Relaxed structures: Mg2CuAlSe4

In Mg2CuAlSe4, every Se atom was replaced by S or Te. Each began in the structure of Mg2CuAlSe4, and the atoms and the lattice relaxed within its symmetry.

Mg2CuAlSe4 (I-42m), relaxed in PBEsol (VASP):
{"group": "I-42m", "cell": {"a": 5.734, "c": 11.509}, "sites": [["Al", "2b", 0, 0, 0.5], ["Cu", "2a", 0, 0, 0], ["Mg", "4d", 0, 0.5, 0.25], ["Se", "8i", 0.2484, 0.2484, 0.6147]]}

Mg2CuAlSe4 (I-42m), relaxed in LDA (GPAW):
{"group": "I-42m", "cell": {"a": 5.668, "c": 11.408}, "sites": [["Al", "2b", 0, 0, 0.5], ["Cu", "2a", 0, 0, 0], ["Mg", "4d", 0, 0.5, 0.25], ["Se", "8i", 0.2494, 0.2494, 0.6149]]}

Mg2CuAlSe4 (I-42m), relaxed in vdW-DF (SIESTA):
{"group": "I-42m", "cell": {"a": 5.951, "c": 11.684}, "sites": [["Al", "2b", 0, 0, 0.5], ["Cu", "2a", 0, 0, 0], ["Mg", "4d", 0, 0.5, 0.25], ["Se", "8i", 0.2429, 0.2429, 0.6172]]}

Mg2CuAlS4 (I-42m), relaxed in PBEsol (VASP):
{"group": "I-42m", "cell": {"a": 5.442, "c": 10.917}, "sites": [["Al", "2b", 0, 0, 0.5], ["Cu", "2a", 0, 0, 0], ["Mg", "4d", 0, 0.5, 0.25], ["S", "8i", 0.2462, 0.2462, 0.6143]]}

Mg2CuAlS4 (I-42m), relaxed in HSE06 (VASP):
{"group": "I-42m", "cell": {"a": 5.497, "c": 10.878}, "sites": [["Al", "2b", 0, 0, 0.5], ["Cu", "2a", 0, 0, 0], ["Mg", "4d", 0, 0.5, 0.25], ["S", "8i", 0.2412, 0.2412, 0.6161]]}

Mg2CuAlTe4 (I-42m), relaxed in LDA (GPAW):
{"group": "I-42m", "cell": {"a": 6.104, "c": 12.433}, "sites": [["Al", "2b", 0, 0, 0.5], ["Cu", "2a", 0, 0, 0], ["Mg", "4d", 0, 0.5, 0.25], ["Te", "8i", 0.2452, 0.2452, 0.1142]]}

Mg2CuAlTe4 (I-42m), relaxed in HSE06 (VASP):
{"group": "I-42m", "cell": {"a": 6.246, "c": 12.548}, "sites": [["Al", "2b", 0, 0, 0.5], ["Cu", "2a", 0, 0, 0], ["Mg", "4d", 0, 0.5, 0.25], ["Te", "8i", 0.2492, 0.2492, 0.6155]]}

Mg2CuAlTe4 (I-42m), relaxed in vdW-DF (SIESTA):
{"group": "I-42m", "cell": {"a": 6.386, "c": 12.777}, "sites": [["Al", "2b", 0, 0, 0.5], ["Cu", "2a", 0, 0, 0], ["Mg", "4d", 0, 0.5, 0.25], ["Te", "8i", 0.2492, 0.2492, 0.6165]]}

Mg2CuAlS4 (I-42m), held on the lattice of Mg2CuAlSe4, relaxed in r2SCAN (VASP):
{"group": "I-42m", "cell": {"a": 5.764, "c": 11.482}, "sites": [["Al", "2b", 0, 0, 0.5], ["Cu", "2a", 0, 0, 0], ["Mg", "4d", 0, 0.5, 0.25], ["S", "8i", 0.2369, 0.2369, 0.6154]]}

Mg2CuAlS4 (I-42m), held on the lattice of Mg2CuAlSe4, relaxed in PBEsol (VASP):
{"group": "I-42m", "cell": {"a": 5.734, "c": 11.508}, "sites": [["Al", "2b", 0, 0, 0.5], ["Cu", "2a", 0, 0, 0], ["Mg", "4d", 0, 0.5, 0.25], ["S", "8i", 0.2411, 0.2411, 0.6138]]}

Mg2CuAlS4 (I-42m), held on the lattice of Mg2CuAlSe4, relaxed in HSE06 (VASP):
{"group": "I-42m", "cell": {"a": 5.787, "c": 11.469}, "sites": [["Al", "2b", 0, 0, 0.5], ["Cu", "2a", 0, 0, 0], ["Mg", "4d", 0, 0.5, 0.25], ["S", "8i", 0.2339, 0.2339, 0.6167]]}
